Relaxed structures from a DFT study of N on O's site in ZnO (P63mc)

They can include metastable forms and reference structures, such as a clean host or a free molecule. Learned potentials proposed many of the starting structures, and made any amorphous part.

A periodic cell (NO35Zn36, charge -1), relaxed in r2SCAN:
72
Lattice="9.7064 0 0 4.8532 8.406 0 0 0 10.4233" pbc="T T T"
Zn 3.227 1.866 0.011
Zn 6.504 1.867 0.01
Zn 4.868 4.682 0.015
Zn 8.122 4.668 0.01
Zn 11.318 4.668 0.01
Zn 6.483 7.506 0.013
Zn 9.719 7.482 0.005
Zn 12.955 7.504 0.011
Zn 9.719 1.882 0.063
O 3.253 1.856 1.979
O 6.443 1.853 1.979
N 9.699 1.861 1.971
O 4.851 4.667 1.986
O 8.086 4.685 1.98
O 11.324 4.689 1.98
O 6.484 7.46 1.981
O 9.701 7.467 1.98
O 12.916 7.453 1.98
Zn 4.846 0.922 2.616
Zn 1.554 0.967 2.588
Zn 8.138 0.959 2.58
Zn 3.217 3.722 2.59
Zn 6.481 3.72 2.59
Zn 9.705 3.664 2.582
Zn 8.084 6.534 2.615
Zn 11.312 6.534 2.618
Zn 4.848 6.551 2.59
O 1.657 0.93 4.6
O 4.866 0.938 4.593
O 8.076 0.928 4.597
O 3.253 3.748 4.575
O 6.48 3.747 4.575
O 9.721 3.769 4.596
O 4.865 6.543 4.575
O 8.105 6.548 4.593
O 11.331 6.548 4.594
Zn 9.719 1.874 5.137
Zn 3.252 1.883 5.206
Zn 6.485 1.88 5.204
Zn 4.868 4.682 5.206
Zn 8.101 4.678 5.202
Zn 11.342 4.678 5.205
Zn 6.483 7.479 5.205
Zn 9.72 7.482 5.225
Zn 12.957 7.479 5.205
O 9.7 1.862 7.133
O 3.239 1.872 7.184
O 6.457 1.871 7.183
O 4.849 4.667 7.188
O 8.074 4.67 7.182
O 11.33 4.669 7.184
O 6.464 7.458 7.184
O 9.701 7.468 7.203
O 12.937 7.457 7.184
Zn 1.602 0.933 7.787
Zn 4.846 0.933 7.831
Zn 8.089 0.932 7.786
Zn 3.23 3.731 7.832
Zn 6.464 3.731 7.83
Zn 9.7 3.719 7.783
Zn 4.845 6.534 7.832
Zn 8.077 6.53 7.832
Zn 11.32 6.529 7.832
O 1.634 0.941 9.743
O 8.094 0.939 9.742
O 9.718 3.752 9.739
O 4.864 0.946 9.8
O 3.248 3.745 9.804
O 6.484 3.744 9.802
O 4.865 6.549 9.803
O 8.097 6.546 9.801
O 11.337 6.545 9.801

A periodic cell (NO35Zn36, charge +1, atomic moments summing to 1.8 μB), relaxed in r2SCAN:
72
Lattice="9.7064 0 0 4.8532 8.406 0 0 0 10.4233" pbc="T T T"
Zn 9.735 1.836 0.014
Zn 11.325 4.67 -0.001
O 3.232 1.86 1.973
O 6.475 1.87 1.975
N 9.705 1.882 1.98
O 4.844 4.668 1.973
O 8.087 4.685 1.978
O 11.305 4.665 1.984
O 6.485 7.46 1.968
O 9.718 7.479 1.974
O 12.941 7.493 1.981
Zn 1.611 0.919 2.563
Zn 4.854 0.931 2.609
Zn 8.083 0.953 2.621
Zn 3.228 3.738 2.604
Zn 9.677 3.721 2.622
Zn 6.467 3.751 2.604
Zn 4.857 6.537 2.598
Zn 8.104 6.543 2.616
Zn 11.322 6.536 2.612
O 1.618 0.939 4.539
O 4.859 0.94 4.577
O 8.096 0.942 4.579
O 3.235 3.74 4.578
O 6.477 3.741 4.58
O 9.711 3.762 4.593
O 4.858 6.543 4.573
O 8.096 6.549 4.586
O 11.335 6.548 4.58
Zn 3.24 1.875 5.201
Zn 6.474 1.881 5.216
Zn 9.722 1.888 5.209
Zn 4.857 4.674 5.21
Zn 8.088 4.683 5.223
Zn 11.336 4.683 5.222
Zn 6.474 7.476 5.202
Zn 9.717 7.48 5.216
Zn 12.954 7.475 5.214
O 3.237 1.869 7.173
O 6.475 1.867 7.19
O 9.708 1.868 7.176
O 4.85 4.67 7.187
O 8.088 4.666 7.199
O 11.317 4.668 7.199
O 6.47 7.47 7.173
O 9.709 7.473 7.19
O 12.942 7.474 7.187
Zn 1.621 0.931 7.792
Zn 4.851 0.934 7.814
Zn 8.092 0.935 7.809
Zn 3.232 3.734 7.819
Zn 6.463 3.737 7.822
Zn 9.7 3.728 7.822
Zn 4.853 6.537 7.817
Zn 8.087 6.538 7.812
Zn 11.322 6.537 7.82
O 1.637 0.93 9.765
O 4.868 0.939 9.794
O 8.109 0.941 9.794
O 3.237 3.737 9.799
O 6.482 3.741 9.8
O 9.713 3.705 9.808
O 4.861 6.545 9.796
O 8.105 6.537 9.789
O 11.332 6.535 9.8
Zn 3.247 1.869 10.409
Zn 6.482 1.876 10.411
Zn 4.86 4.674 10.415
Zn 8.101 4.677 10.422
Zn 6.488 7.469 10.409
Zn 9.715 7.477 10.416
Zn 12.947 7.472 10.418

A periodic cell (NO35Zn36, atomic moments summing to 0.8 μB), relaxed in r2SCAN:
72
Lattice="9.7064 0 0 4.8532 8.406 0 0 0 10.4233" pbc="T T T"
Zn 9.74 1.885 0.033
O 3.211 1.847 1.983
O 6.494 1.862 1.98
N 9.712 1.873 1.973
O 4.834 4.654 1.978
O 8.069 4.699 1.966
O 11.299 4.667 1.98
O 6.484 7.437 1.968
O 9.719 7.484 1.975
O 12.944 7.482 1.979
Zn 1.574 0.893 2.591
Zn 4.854 0.94 2.606
Zn 8.108 0.933 2.647
Zn 3.211 3.724 2.604
Zn 6.469 3.743 2.599
Zn 9.658 3.715 2.582
Zn 4.855 6.526 2.598
Zn 8.106 6.546 2.616
Zn 11.322 6.535 2.609
O 1.633 0.929 4.577
O 4.864 0.941 4.578
O 8.088 0.934 4.611
O 3.238 3.738 4.578
O 6.474 3.74 4.577
O 9.711 3.755 4.576
O 4.856 6.538 4.577
O 8.103 6.549 4.588
O 11.333 6.548 4.581
Zn 3.244 1.872 5.205
Zn 6.475 1.88 5.223
Zn 9.727 1.883 5.194
Zn 4.856 4.671 5.211
Zn 8.094 4.678 5.205
Zn 11.331 4.678 5.204
Zn 6.476 7.47 5.207
Zn 9.72 7.482 5.219
Zn 12.952 7.47 5.225
O 3.243 1.87 7.18
O 6.47 1.87 7.198
O 9.709 1.87 7.168
O 4.849 4.667 7.19
O 8.079 4.672 7.179
O 11.33 4.676 7.18
O 6.467 7.464 7.181
O 9.71 7.475 7.195
O 12.943 7.471 7.199
Zn 1.617 0.932 7.788
Zn 4.851 0.935 7.826
Zn 8.098 0.94 7.806
Zn 3.228 3.732 7.822
Zn 6.468 3.738 7.823
Zn 9.704 3.737 7.788
Zn 4.852 6.533 7.824
Zn 8.086 6.536 7.813
Zn 11.323 6.535 7.826
O 1.635 0.934 9.756
O 4.869 0.947 9.805
O 8.118 0.952 9.785
O 3.237 3.737 9.801
O 6.48 3.746 9.8
O 9.715 3.751 9.755
O 4.863 6.541 9.801
O 8.104 6.549 9.786
O 11.34 6.547 9.803
Zn 3.235 1.865 10.418
Zn 6.496 1.876 10.415
Zn 4.857 4.672 10.422
Zn 8.108 4.681 10.41
Zn 11.32 4.673 10.418
Zn 6.488 7.482 10.411
Zn 9.718 7.479 10.418
Zn 12.958 7.489 10.418

A periodic cell (NO69Zn70, charge -1), relaxed in r2SCAN:
140
Lattice="9.7064 5.604 -5.2116 3.2355 11.208 5.2116 11.3242 -2.802 5.2116" pbc="T T T"
O 8.054 4.647 -3.238
O 11.353 4.652 -3.232
N 9.702 7.468 -3.228
Zn 6.456 3.732 -2.601
Zn 9.705 3.774 -2.627
Zn 8.138 6.561 -2.619
Zn 11.272 6.571 -2.617
O 1.623 0.934 -0.68
O 6.459 3.726 -0.622
O 9.707 3.741 -0.64
O 12.954 3.727 -0.631
O 16.19 3.734 -0.641
O 8.059 6.52 -0.6
O 11.35 6.522 -0.6
O 14.581 6.529 -0.63
O 12.937 9.338 -0.637
O 9.703 9.37 -0.602
O 11.326 12.167 -0.631
Zn 9.704 7.471 -0.066
Zn 3.214 1.855 0.007
Zn 6.468 1.86 -0.002
Zn 9.709 1.875 -0.029
Zn 12.947 1.863 -0.01
Zn 4.843 4.664 0.003
Zn 8.086 4.662 -0.002
Zn 11.332 4.663 -0.004
Zn 14.574 4.66 -0.005
Zn 17.827 4.654 0.003
Zn 6.463 7.474 -0.003
Zn 12.956 7.465 -0.014
Zn 16.204 7.459 -0.012
Zn 8.085 10.285 -0.005
Zn 11.322 10.29 -0.016
Zn 14.554 10.272 -0.028
Zn 12.944 13.106 -0.011
O 9.705 1.868 1.945
O 9.705 7.471 1.945
O 4.866 -0.949 1.966
O 3.269 1.853 1.978
O 6.485 1.857 1.975
O 12.942 1.866 1.961
O 16.159 1.859 1.975
O 1.621 4.708 1.978
O 4.844 4.666 1.98
O 8.082 4.66 1.981
O 11.318 4.659 1.978
O 14.549 4.66 1.972
O 17.762 4.652 1.974
O 6.458 7.472 1.98
O 12.953 7.47 1.971
O 16.19 7.461 1.968
O 19.412 7.506 1.98
O 8.076 10.274 1.977
O 11.326 10.285 1.97
O 14.56 10.275 1.956
O 17.79 10.283 1.955
O 9.689 13.071 1.971
O 12.937 13.092 1.968
O 16.182 13.069 1.956
Zn 4.862 0.918 2.599
Zn 8.105 0.925 2.596
Zn 11.321 0.927 2.578
Zn 14.545 0.926 2.61
Zn 3.207 3.72 2.585
Zn 6.46 3.726 2.593
Zn 9.7 3.724 2.601
Zn 12.935 3.728 2.605
Zn 16.169 3.726 2.61
Zn 4.837 6.535 2.593
Zn 8.09 6.541 2.574
Zn 11.319 6.539 2.574
Zn 14.571 6.528 2.589
Zn 17.828 6.517 2.585
Zn 21.035 6.475 2.592
Zn 6.457 9.341 2.601
Zn 9.705 9.335 2.574
Zn 12.94 9.34 2.582
Zn 16.182 9.332 2.573
Zn 19.408 9.353 2.601
Zn 8.075 12.139 2.604
Zn 17.796 12.142 2.589
Zn 11.319 12.156 2.588
Zn 14.555 12.151 2.573
Zn 16.187 14.934 2.601
O 9.707 -1.867 4.521
O 11.327 0.94 4.53
O 8.108 0.922 4.572
O 14.551 0.928 4.584
O 6.471 3.729 4.575
O 9.705 3.725 4.576
O 12.937 3.734 4.58
O 16.164 3.731 4.59
O 4.847 6.542 4.575
O 8.088 6.538 4.559
O 11.321 6.536 4.559
O 14.562 6.536 4.566
O 17.798 6.537 4.572
O 6.461 9.344 4.576
O 9.703 9.338 4.558
O 12.939 9.338 4.559
O 16.182 9.343 4.553
O 3.235 9.363 4.572
O 19.41 9.356 4.58
O 8.085 12.139 4.58
O 11.323 12.145 4.566
O 14.563 12.147 4.553
O 17.801 12.147 4.566
O 21.033 12.155 4.571
Zn 9.733 1.847 5.223
Zn 12.921 1.855 5.218
Zn 8.092 4.669 5.188
Zn 11.317 4.668 5.2
Zn 14.552 4.672 5.209
Zn 6.472 7.475 5.188
Zn 9.705 7.471 5.192
Zn 12.942 7.469 5.185
Zn 16.183 7.473 5.184
Zn 4.848 10.307 5.224
Zn 8.084 10.268 5.199
Zn 11.322 10.276 5.184
Zn 14.56 10.276 5.168
Zn 17.791 10.283 5.201
Zn 21.027 10.292 5.206
Zn 19.417 13.081 5.211
Zn 22.65 13.112 5.214
Zn 11.328 -0.931 5.282
O 14.562 10.277 7.137
O 11.316 4.691 7.178
O 14.555 4.69 7.186
O 9.705 7.473 7.169
O 12.941 7.474 7.157
O 16.175 7.473 7.158
O 11.324 10.274 7.157
O 17.791 10.277 7.172
Zn 12.931 3.754 7.811
Zn 11.326 6.554 7.807
Zn 14.559 6.558 7.808
Zn 9.72 9.337 7.807
Zn 12.951 9.346 7.78
Zn 16.168 9.342 7.79

A periodic cell (NO69Zn70, charge +1, atomic moments summing to 1.8 μB), relaxed in r2SCAN:
140
Lattice="9.7064 5.604 -5.2116 3.2355 11.208 5.2116 11.3242 -2.802 5.2116" pbc="T T T"
O 8.094 4.697 -3.233
O 11.334 4.666 -3.245
N 9.694 7.478 -3.229
Zn 11.325 6.533 -2.657
Zn 6.474 3.743 -2.609
Zn 9.709 3.737 -2.613
Zn 8.081 6.565 -2.594
O 1.633 0.92 -0.66
O 11.304 6.547 -0.676
O 6.478 3.742 -0.636
O 9.71 3.741 -0.634
O 12.936 3.743 -0.628
O 16.183 3.741 -0.636
O 8.081 6.538 -0.625
O 14.549 6.538 -0.644
O 12.932 9.342 -0.647
O 9.703 9.36 -0.618
O 11.321 12.149 -0.641
Zn 3.241 1.865 -0.018
Zn 6.48 1.871 -0.008
Zn 9.714 1.871 0.005
Zn 12.939 1.873 0.011
Zn 4.858 4.672 -0.008
Zn 8.095 4.667 0.005
Zn 11.32 4.68 -0.001
Zn 14.561 4.673 -0.006
Zn 17.797 4.669 -0.012
Zn 6.465 7.483 0.007
Zn 9.699 7.488 0.009
Zn 12.934 7.478 -0.02
Zn 16.171 7.473 -0.015
Zn 8.081 10.29 0.014
Zn 11.331 10.29 0.003
Zn 14.558 10.271 -0.012
Zn 12.946 13.074 -0.011
O 4.848 -0.937 1.971
O 3.235 1.862 1.966
O 6.468 1.87 1.97
O 9.71 1.866 1.986
O 12.937 1.869 1.993
O 16.184 1.874 1.974
O 1.588 4.655 1.979
O 4.841 4.664 1.968
O 8.087 4.67 1.974
O 11.322 4.679 1.971
O 14.559 4.674 1.972
O 17.79 4.67 1.973
O 6.468 7.468 1.976
O 9.706 7.472 1.974
O 12.934 7.47 1.955
O 16.178 7.471 1.966
O 19.413 7.483 1.98
O 8.09 10.278 1.986
O 11.326 10.278 1.976
O 14.556 10.274 1.966
O 17.789 10.272 1.969
O 9.718 13.089 1.975
O 12.941 13.086 1.969
O 16.171 13.071 1.97
Zn 4.86 0.927 2.59
Zn 8.084 0.934 2.597
Zn 11.322 0.922 2.601
Zn 14.565 0.939 2.606
Zn 3.226 3.737 2.588
Zn 6.466 3.738 2.596
Zn 9.703 3.737 2.601
Zn 12.941 3.742 2.604
Zn 16.168 3.738 2.603
Zn 4.85 6.533 2.596
Zn 8.085 6.536 2.605
Zn 11.324 6.543 2.615
Zn 14.556 6.545 2.596
Zn 17.789 6.548 2.603
Zn 21.001 6.515 2.621
Zn 6.47 9.336 2.601
Zn 9.711 9.343 2.608
Zn 12.944 9.338 2.599
Zn 16.171 9.342 2.6
Zn 19.403 9.356 2.61
Zn 8.1 12.149 2.606
Zn 11.331 12.143 2.606
Zn 14.555 12.138 2.602
Zn 17.787 12.138 2.603
Zn 16.186 14.926 2.605
O 9.726 -1.86 4.582
O 8.089 0.93 4.58
O 11.32 0.898 4.593
O 14.557 0.936 4.586
O 6.468 3.733 4.571
O 9.711 3.722 4.578
O 12.938 3.725 4.583
O 16.182 3.738 4.577
O 4.849 6.534 4.57
O 8.091 6.531 4.578
O 11.328 6.537 4.587
O 14.559 6.536 4.574
O 17.8 6.541 4.578
O 3.231 9.342 4.578
O 6.473 9.331 4.578
O 9.713 9.34 4.583
O 12.947 9.34 4.577
O 16.182 9.342 4.581
O 19.413 9.349 4.585
O 8.095 12.143 4.583
O 11.333 12.146 4.584
O 14.563 12.147 4.582
O 17.79 12.151 4.583
O 21.033 12.153 4.578
Zn 11.359 -0.971 5.224
Zn 9.702 1.863 5.209
Zn 12.934 1.862 5.21
Zn 8.086 4.664 5.201
Zn 11.321 4.671 5.209
Zn 14.561 4.671 5.202
Zn 6.47 7.46 5.202
Zn 9.704 7.47 5.209
Zn 12.947 7.476 5.21
Zn 16.176 7.474 5.206
Zn 4.859 10.261 5.19
Zn 8.091 10.268 5.202
Zn 11.332 10.276 5.208
Zn 14.563 10.277 5.206
Zn 17.793 10.284 5.216
Zn 21.032 10.282 5.208
Zn 19.407 13.081 5.206
Zn 22.647 13.075 5.204
O 11.32 4.666 7.186
O 14.551 4.658 7.18
O 9.7 7.468 7.187
O 12.941 7.471 7.191
O 16.174 7.46 7.182
O 11.327 10.272 7.192
O 14.562 10.27 7.186
O 17.805 10.28 7.192
Zn 12.934 3.731 7.807
Zn 11.319 6.537 7.806
Zn 14.557 6.528 7.807
Zn 9.704 9.336 7.803
Zn 12.945 9.338 7.804
Zn 16.186 9.332 7.788

A periodic cell (NO69Zn70, atomic moments summing to 0.8 μB), relaxed in r2SCAN:
140
Lattice="9.7064 5.604 -5.2116 3.2355 11.208 5.2116 11.3242 -2.802 5.2116" pbc="T T T"
O 11.346 4.616 -3.249
O 8.095 4.691 -3.226
N 9.711 7.475 -3.238
Zn 6.477 3.742 -2.605
Zn 9.71 3.727 -2.611
Zn 11.277 6.482 -2.633
Zn 8.118 6.549 -2.547
O 1.628 0.921 -0.667
O 6.472 3.736 -0.628
O 9.708 3.737 -0.631
O 12.953 3.733 -0.626
O 16.198 3.74 -0.629
O 8.075 6.528 -0.58
O 11.324 6.525 -0.639
O 14.56 6.532 -0.638
O 9.696 9.348 -0.639
O 12.931 9.334 -0.64
O 11.319 12.146 -0.639
Zn 3.222 1.859 -0.009
Zn 6.474 1.868 -0.002
Zn 9.709 1.868 -0.005
Zn 12.949 1.866 0.005
Zn 4.854 4.67 0.001
Zn 8.09 4.657 0.021
Zn 11.331 4.663 0.006
Zn 14.573 4.667 -0.001
Zn 17.822 4.667 0.001
Zn 6.462 7.478 0.018
Zn 9.712 7.478 -0.007
Zn 12.939 7.464 -0.012
Zn 16.178 7.467 -0.01
Zn 8.087 10.283 0.005
Zn 11.315 10.276 -0.012
Zn 14.55 10.268 -0.013
Zn 12.939 13.077 -0.011
O 4.858 -0.941 1.973
O 3.199 1.842 1.975
O 6.456 1.86 1.975
O 9.697 1.865 1.967
O 12.951 1.872 1.976
O 16.183 1.87 1.979
O 1.58 4.657 1.976
O 4.828 4.655 1.978
O 8.077 4.659 1.993
O 11.326 4.665 1.982
O 14.571 4.669 1.977
O 17.822 4.66 1.986
O 6.455 7.467 1.991
O 9.704 7.469 1.975
O 12.941 7.468 1.969
O 16.178 7.465 1.971
O 19.382 7.519 1.963
O 8.085 10.277 1.982
O 11.321 10.273 1.969
O 14.557 10.27 1.968
O 17.782 10.282 1.967
O 9.71 13.084 1.978
O 12.937 13.072 1.969
O 16.178 13.06 1.967
Zn 4.834 0.928 2.594
Zn 8.081 0.932 2.599
Zn 11.325 0.936 2.584
Zn 14.563 0.936 2.611
Zn 3.202 3.717 2.592
Zn 6.452 3.728 2.603
Zn 9.702 3.729 2.603
Zn 12.949 3.736 2.608
Zn 16.188 3.736 2.605
Zn 4.837 6.525 2.601
Zn 8.082 6.534 2.597
Zn 11.322 6.536 2.602
Zn 14.559 6.538 2.601
Zn 17.799 6.54 2.6
Zn 20.963 6.523 2.574
Zn 6.463 9.339 2.602
Zn 9.705 9.337 2.602
Zn 12.94 9.337 2.595
Zn 16.175 9.336 2.596
Zn 19.401 9.368 2.607
Zn 8.091 12.146 2.608
Zn 11.323 12.138 2.601
Zn 14.557 12.136 2.596
Zn 17.795 12.141 2.603
Zn 16.196 14.918 2.607
O 11.32 0.947 4.547
O 9.745 -1.848 4.582
O 8.085 0.926 4.577
O 14.56 0.933 4.589
O 6.463 3.731 4.579
O 9.703 3.739 4.577
O 12.945 3.736 4.586
O 16.179 3.735 4.582
O 4.846 6.532 4.577
O 8.088 6.537 4.574
O 11.327 6.54 4.581
O 14.561 6.539 4.578
O 17.798 6.537 4.58
O 3.228 9.339 4.577
O 6.471 9.333 4.577
O 9.709 9.341 4.581
O 12.945 9.341 4.573
O 16.186 9.341 4.575
O 19.416 9.35 4.586
O 8.089 12.143 4.586
O 11.325 12.142 4.578
O 14.565 12.147 4.575
O 17.804 12.148 4.581
O 21.044 12.157 4.583
Zn 11.369 -0.912 5.243
Zn 9.707 1.866 5.193
Zn 12.93 1.861 5.204
Zn 8.082 4.668 5.199
Zn 11.321 4.669 5.205
Zn 14.562 4.672 5.208
Zn 6.466 7.465 5.2
Zn 9.704 7.47 5.205
Zn 12.946 7.476 5.208
Zn 16.181 7.474 5.206
Zn 4.852 10.273 5.193
Zn 8.086 10.27 5.204
Zn 11.33 10.274 5.207
Zn 14.566 10.276 5.197
Zn 17.798 10.282 5.216
Zn 21.034 10.287 5.211
Zn 19.42 13.081 5.214
Zn 22.66 13.098 5.213
O 11.32 4.68 7.185
O 14.547 4.663 7.186
O 9.706 7.473 7.186
O 12.943 7.48 7.187
O 16.172 7.466 7.178
O 11.331 10.271 7.187
O 14.565 10.278 7.167
O 17.802 10.28 7.187
Zn 12.928 3.727 7.805
Zn 11.326 6.545 7.812
Zn 14.555 6.534 7.81
Zn 9.713 9.339 7.812
Zn 12.957 9.349 7.812
Zn 16.179 9.339 7.794

A periodic cell (NO35Zn36, charge +1, net moment 2 μB), relaxed in HSE06:
72
Lattice="9.7064 0 0 4.8532 8.406 0 0 0 10.4233" pbc="T T T"
Zn 8.092 4.667 0
Zn 11.334 4.666 0.002
O 3.228 1.869 1.966
O 6.479 1.885 1.97
N 9.716 1.911 1.99
O 4.834 4.669 1.972
O 8.068 4.695 1.98
O 11.298 4.662 1.99
O 6.479 7.445 1.962
O 9.719 7.485 1.976
O 12.95 7.493 1.978
Zn 1.69 0.864 2.578
Zn 4.853 0.937 2.603
Zn 7.983 0.893 2.646
Zn 3.224 3.743 2.611
Zn 6.455 3.763 2.611
Zn 4.857 6.528 2.606
Zn 8.107 6.547 2.613
Zn 11.32 6.537 2.611
Zn 9.66 3.808 2.654
O 1.602 0.951 4.527
O 4.858 0.949 4.572
O 8.102 0.954 4.573
O 3.233 3.747 4.582
O 6.473 3.75 4.584
O 9.703 3.764 4.608
O 4.857 6.545 4.577
O 8.094 6.557 4.585
O 11.336 6.554 4.581
Zn 3.237 1.881 5.198
Zn 6.466 1.892 5.221
Zn 9.716 1.896 5.231
Zn 4.852 4.678 5.213
Zn 8.079 4.694 5.232
Zn 11.334 4.689 5.227
Zn 6.47 7.48 5.201
Zn 9.716 7.485 5.213
Zn 12.955 7.474 5.219
O 3.24 1.867 7.172
O 6.479 1.869 7.192
O 9.713 1.864 7.203
O 4.853 4.669 7.187
O 8.094 4.666 7.206
O 11.32 4.67 7.204
O 6.476 7.468 7.175
O 9.714 7.474 7.185
O 12.943 7.476 7.191
Zn 1.637 0.921 7.793
Zn 4.856 0.932 7.803
Zn 8.086 0.93 7.81
Zn 3.237 3.735 7.807
Zn 6.468 3.74 7.815
Zn 9.708 3.737 7.824
Zn 4.857 6.535 7.805
Zn 8.097 6.54 7.806
Zn 11.324 6.54 7.818
O 1.654 0.909 9.782
O 4.872 0.934 9.788
O 8.108 0.932 9.813
O 3.237 3.735 9.789
O 6.477 3.741 9.794
O 9.716 3.692 9.835
O 4.862 6.537 9.786
O 8.113 6.524 9.787
O 11.334 6.528 9.803
Zn 9.746 1.818 10.316
Zn 3.263 1.873 10.397
Zn 6.476 1.88 10.402
Zn 4.855 4.669 10.411
Zn 6.492 7.438 10.402
Zn 9.718 7.472 10.416
Zn 12.951 7.454 10.411

A periodic cell (NO35Zn36, charge -1), relaxed in HSE06:
72
Lattice="9.7064 0 0 4.8532 8.406 0 0 0 10.4233" pbc="T T T"
Zn 3.225 1.863 0.009
Zn 6.494 1.863 0.009
Zn 4.861 4.676 0.013
Zn 8.113 4.665 0.009
Zn 11.314 4.665 0.008
Zn 6.477 7.499 0.009
Zn 9.712 7.477 0.003
Zn 12.948 7.498 0.009
Zn 9.713 1.874 0.061
O 3.264 1.865 1.978
O 6.445 1.864 1.978
N 9.706 1.866 1.977
O 4.857 4.672 1.986
O 8.083 4.695 1.978
O 11.335 4.694 1.978
O 6.491 7.453 1.978
O 9.708 7.472 1.978
O 12.925 7.451 1.978
Zn 4.853 0.928 2.612
Zn 1.567 0.965 2.586
Zn 8.14 0.962 2.583
Zn 3.224 3.729 2.591
Zn 6.487 3.727 2.592
Zn 9.708 3.675 2.586
Zn 8.093 6.54 2.612
Zn 11.319 6.539 2.612
Zn 4.854 6.555 2.592
O 1.648 0.924 4.609
O 4.859 0.933 4.595
O 8.07 0.923 4.609
O 3.246 3.742 4.581
O 6.473 3.742 4.582
O 9.713 3.768 4.61
O 4.859 6.538 4.582
O 8.099 6.544 4.595
O 11.325 6.543 4.595
Zn 9.712 1.872 5.136
Zn 3.244 1.875 5.204
Zn 6.476 1.874 5.203
Zn 4.861 4.675 5.205
Zn 8.094 4.674 5.203
Zn 11.334 4.674 5.204
Zn 6.477 7.474 5.203
Zn 9.713 7.476 5.219
Zn 12.949 7.474 5.204
O 9.707 1.868 7.137
O 3.245 1.876 7.185
O 6.464 1.875 7.185
O 4.855 4.671 7.19
O 8.081 4.674 7.185
O 11.336 4.673 7.186
O 6.471 7.463 7.185
O 9.707 7.473 7.199
O 12.945 7.462 7.185
Zn 1.609 0.939 7.786
Zn 4.853 0.937 7.826
Zn 8.097 0.938 7.786
Zn 3.236 3.736 7.828
Zn 6.472 3.735 7.827
Zn 9.707 3.725 7.786
Zn 4.854 6.539 7.828
Zn 8.085 6.535 7.826
Zn 11.327 6.535 7.825
O 1.636 0.932 9.743
O 8.08 0.931 9.743
O 9.712 3.754 9.744
O 4.858 0.938 9.797
O 3.242 3.741 9.802
O 6.476 3.74 9.802
O 4.858 6.542 9.802
O 8.092 6.542 9.797
O 11.33 6.542 9.797

A periodic cell (NO35Zn36, net moment 1 μB), relaxed in HSE06:
72
Lattice="9.7064 0 0 4.8532 8.406 0 0 0 10.4233" pbc="T T T"
N 9.724 1.886 1.948
O 3.204 1.843 1.981
O 6.505 1.864 1.985
O 4.83 4.649 1.975
O 8.059 4.702 1.966
O 11.296 4.665 1.98
O 6.48 7.427 1.964
O 9.721 7.484 1.975
O 12.955 7.488 1.982
Zn 1.584 0.87 2.597
Zn 4.855 0.942 2.601
Zn 3.208 3.721 2.602
Zn 6.464 3.745 2.601
Zn 9.647 3.74 2.593
Zn 4.856 6.517 2.6
Zn 8.108 6.549 2.611
Zn 11.329 6.538 2.603
Zn 8.092 0.922 2.672
O 1.627 0.926 4.583
O 4.864 0.943 4.577
O 8.088 0.933 4.627
O 3.236 3.738 4.578
O 6.473 3.743 4.579
O 9.705 3.756 4.584
O 4.859 6.535 4.578
O 8.104 6.549 4.587
O 11.335 6.547 4.579
Zn 3.241 1.869 5.199
Zn 6.469 1.883 5.223
Zn 9.723 1.884 5.191
Zn 4.853 4.67 5.209
Zn 8.089 4.681 5.207
Zn 11.328 4.679 5.201
Zn 6.477 7.466 5.207
Zn 9.721 7.483 5.211
Zn 12.954 7.463 5.224
O 3.242 1.87 7.178
O 6.475 1.872 7.198
O 9.714 1.873 7.167
O 4.852 4.669 7.188
O 8.085 4.675 7.184
O 11.331 4.677 7.18
O 6.472 7.466 7.182
O 9.715 7.479 7.19
O 12.948 7.475 7.199
Zn 1.62 0.932 7.796
Zn 4.854 0.939 7.823
Zn 8.102 0.942 7.811
Zn 3.233 3.734 7.816
Zn 6.471 3.742 7.82
Zn 9.708 3.74 7.795
Zn 4.858 6.535 7.82
Zn 8.094 6.542 7.809
Zn 11.328 6.538 7.822
O 1.641 0.924 9.763
O 4.869 0.946 9.805
O 8.113 0.948 9.792
O 3.236 3.736 9.798
O 6.475 3.741 9.8
O 9.712 3.761 9.762
O 4.858 6.538 9.799
O 8.105 6.547 9.786
O 11.339 6.548 9.802
Zn 3.235 1.866 10.414
Zn 6.494 1.873 10.417
Zn 9.742 1.887 10.412
Zn 4.854 4.67 10.418
Zn 8.099 4.68 10.41
Zn 11.322 4.675 10.416
Zn 6.483 7.473 10.408
Zn 9.718 7.48 10.418
Zn 12.956 7.488 10.418
